Relaxed structures: GaAl2P2N

Films of GaAl2P2N with (100) faces were cut to different thicknesses. Each has the bulk's composition, and bare surfaces. Indices refer to the conventional cell of the ordered crystal (Imm2). On the tetragonal axes of the simpler crystal in which Al and Ga aren't told apart, (100) is of the type {100}. The in-plane lattice was held at the bulk's, and all atoms relaxed.

The (100) surface of GaAl2P2N (Imm2), 3.6 Å film, relaxed in PBEsol (VASP):
12
Lattice="3.6617 0 0 0 15.1589 0 0 0 14.8068" pbc="T T F"
P 0 9.157 5.346
Al 1.831 7.876 5.827
P 0 3.032 6.116
N 1.831 6.099 6.13
Ga 0 5.315 6.163
Al 1.831 2.628 7.426
Al 0 10.207 7.381
Ga 1.831 12.895 8.644
P 1.831 10.611 8.691
N 0 13.679 8.677
Al 0 0.296 8.98
P 1.831 1.578 9.461

The (100) surface of GaAl2P2N (Imm2), 5.4 Å film, relaxed in PBEsol (VASP):
18
Lattice="3.6617 0 0 0 15.1589 0 0 0 16.6137" pbc="T T F"
P 0 4.127 6.139
P 0 8.566 6.179
Al 1.831 2.887 6.721
N 0 13.815 6.721
Ga 1.831 13.023 6.797
Al 1.831 7.383 6.859
P 1.831 1.155 8.307
Ga 0 5.158 8.307
N 1.831 6.19 8.307
Al 0 9.691 8.307
P 1.831 11.175 8.307
Al 0 14.829 8.307
Al 1.831 7.383 9.755
Ga 1.831 13.023 9.817
Al 1.831 2.887 9.893
N 0 13.815 9.892
P 0 8.566 10.435
P 0 4.127 10.475

The (100) surface of GaAl2P2N (Imm2), 7.2 Å film, relaxed in PBEsol (VASP):
24
Lattice="3.6617 0 0 0 15.1589 0 0 0 18.4205" pbc="T T F"
P 0 8.29 6.179
P 0 4.278 6.368
Ga 1.831 13.177 6.61
N 0 13.907 6.597
Al 1.831 3.03 6.956
Al 1.831 7.288 7.139
Al 0 9.83 7.937
P 1.831 11.286 7.965
Al 0 14.88 8.177
P 1.831 1.175 8.326
Ga 0 5.171 8.563
N 1.831 6.22 8.664
N 0 13.8 9.757
Ga 1.831 12.75 9.858
P 0 8.755 10.095
Al 1.831 7.301 10.243
Al 1.831 2.25 10.484
P 0 3.707 10.456
Al 0 14.867 11.282
Al 0 10.61 11.465
Ga 0 5.597 11.811
N 1.831 6.328 11.824
P 1.831 11.858 12.052
P 1.831 0.711 12.242

The (100) surface of GaAl2P2N (Imm2), 9.0 Å film, relaxed in PBEsol (VASP):
30
Lattice="3.6617 0 0 0 15.1589 0 0 0 20.2274" pbc="T T F"
P 0 4.147 6.115
P 0 8.552 6.164
Al 1.831 2.944 6.788
Ga 1.831 13.16 6.836
N 0 13.86 6.859
Al 1.831 7.519 7.07
Al 0 9.867 8.119
P 1.831 1.118 8.226
Ga 0 5.249 8.203
P 1.831 11.307 8.217
N 1.831 6.243 8.421
Al 0 14.834 8.446
Al 1.831 2.486 10.114
P 0 3.909 10.114
Al 1.831 7.121 10.114
P 0 8.594 10.114
Ga 1.831 12.742 10.114
N 0 13.877 10.114
N 1.831 6.243 11.807
Al 0 14.834 11.782
P 1.831 1.118 12.002
Ga 0 5.249 12.024
P 1.831 11.307 12.011
Al 0 9.867 12.108
Al 1.831 7.519 13.157
Al 1.831 2.944 13.439
Ga 1.831 13.16 13.391
N 0 13.86 13.368
P 0 4.147 14.113
P 0 8.552 14.064
